Relaxed structures: InGa3Al2Sb6

A uniaxial stress strained InGa3Al2Sb6 along [010]. Positive strain is tensile. Indices refer to the conventional cell of the ordered crystal (Cm). The atoms and the rest of the lattice relaxed, so that the only stress is the imposed one.

InGa3Al2Sb6 (Cm), relaxed in PBEsol (VASP):
{"group": "Cm", "cell": {"a": 22.761, "b": 4.387, "c": 7.593, "beta": 109.44}, "sites": [["Al", "2a", 0.1678, 0.5, 0.0036], ["Al", "2a", 0.3321, 0.5, 0.5007], ["Ga", "2a", 0, 0, 0.0021], ["Ga", "2a", 0.1675, 0, 0.4986], ["Ga", "2a", 0.3321, 0, 0.9951], ["In", "2a", 0.0004, 0.5, 0.4994], ["Sb", "2a", 0.1246, 0, 0.1257], ["Sb", "2a", 0.1304, 0.5, 0.6296], ["Sb", "2a", 0.2906, 0, 0.6228], ["Sb", "2a", 0.293, 0.5, 0.1257], ["Sb", "2a", 0.4554, 0.5, 0.6359], ["Sb", "2a", 0.456, 0, 0.1108]]}

InGa3Al2Sb6 (Cm), -0.8% uniaxial strain along [010], relaxed in PBEsol (VASP):
{"group": "Cm", "cell": {"a": 22.785, "b": 4.352, "c": 7.613, "beta": 109.38}, "sites": [["Al", "2a", 0.1679, 0.5, 0.3324], ["Al", "2a", 0.3322, 0.5, 0.164], ["Ga", "2a", 0.0001, 0, 0.9984], ["Ga", "2a", 0.1676, 0, 0.8369], ["Ga", "2a", 0.3321, 0, 0.6694], ["In", "2a", 0.0006, 0.5, 0.5023], ["Sb", "2a", 0.1244, 0, 0.1228], ["Sb", "2a", 0.1304, 0.5, 0.6307], ["Sb", "2a", 0.2905, 0, 0.9579], ["Sb", "2a", 0.2929, 0.5, 0.4598], ["Sb", "2a", 0.4554, 0.5, 0.2745], ["Sb", "2a", 0.4559, 0, 0.8008]]}

InGa3Al2Sb6 (Cm), -1.6% uniaxial strain along [010], relaxed in PBEsol (VASP):
{"group": "Cm", "cell": {"a": 22.798, "b": 4.317, "c": 7.632, "beta": 109.25}, "sites": [["Al", "2a", 0.168, 0.5, 0.3328], ["Al", "2a", 0.3324, 0.5, 0.1646], ["Ga", "2a", 0.0002, 0, 0.9989], ["Ga", "2a", 0.1677, 0, 0.8374], ["Ga", "2a", 0.3322, 0, 0.6699], ["In", "2a", 0.0008, 0.5, 0.5031], ["Sb", "2a", 0.1243, 0, 0.1222], ["Sb", "2a", 0.1303, 0.5, 0.6302], ["Sb", "2a", 0.2904, 0, 0.9573], ["Sb", "2a", 0.2928, 0.5, 0.4594], ["Sb", "2a", 0.4553, 0.5, 0.2739], ["Sb", "2a", 0.4558, 0, 0.8003]]}

InGa3Al2Sb6 (Cm), -2.4% uniaxial strain along [010], relaxed in PBEsol (VASP):
{"group": "Cm", "cell": {"a": 22.812, "b": 4.281, "c": 7.651, "beta": 109.12}, "sites": [["Al", "2a", 0.1681, 0.5, 0.3331], ["Al", "2a", 0.3325, 0.5, 0.1652], ["Ga", "2a", 0.0002, 0, 0.9994], ["Ga", "2a", 0.1678, 0, 0.8379], ["Ga", "2a", 0.3322, 0, 0.6704], ["In", "2a", 0.001, 0.5, 0.504], ["Sb", "2a", 0.1242, 0, 0.1215], ["Sb", "2a", 0.1302, 0.5, 0.6297], ["Sb", "2a", 0.2903, 0, 0.9568], ["Sb", "2a", 0.2927, 0.5, 0.4589], ["Sb", "2a", 0.4552, 0.5, 0.2734], ["Sb", "2a", 0.4556, 0, 0.7997]]}

InGa3Al2Sb6 (Cm), -2.4% uniaxial strain along [010], other dimensions held, relaxed in PBEsol (VASP):
{"group": "Cm", "cell": {"a": 22.761, "b": 4.281, "c": 7.593, "beta": 109.45}, "sites": [["Al", "2a", 0.1681, 0.5, 0.0033], ["Al", "2a", 0.3326, 0.5, 0.4998], ["Ga", "2a", 0.0003, 0, 0.0015], ["Ga", "2a", 0.1678, 0, 0.4977], ["Ga", "2a", 0.3321, 0, 0.9937], ["In", "2a", 0.0009, 0.5, 0.4977], ["Sb", "2a", 0.1242, 0, 0.1269], ["Sb", "2a", 0.1302, 0.5, 0.631], ["Sb", "2a", 0.2902, 0, 0.6234], ["Sb", "2a", 0.2928, 0.5, 0.1265], ["Sb", "2a", 0.4552, 0.5, 0.6372], ["Sb", "2a", 0.4555, 0, 0.1112]]}
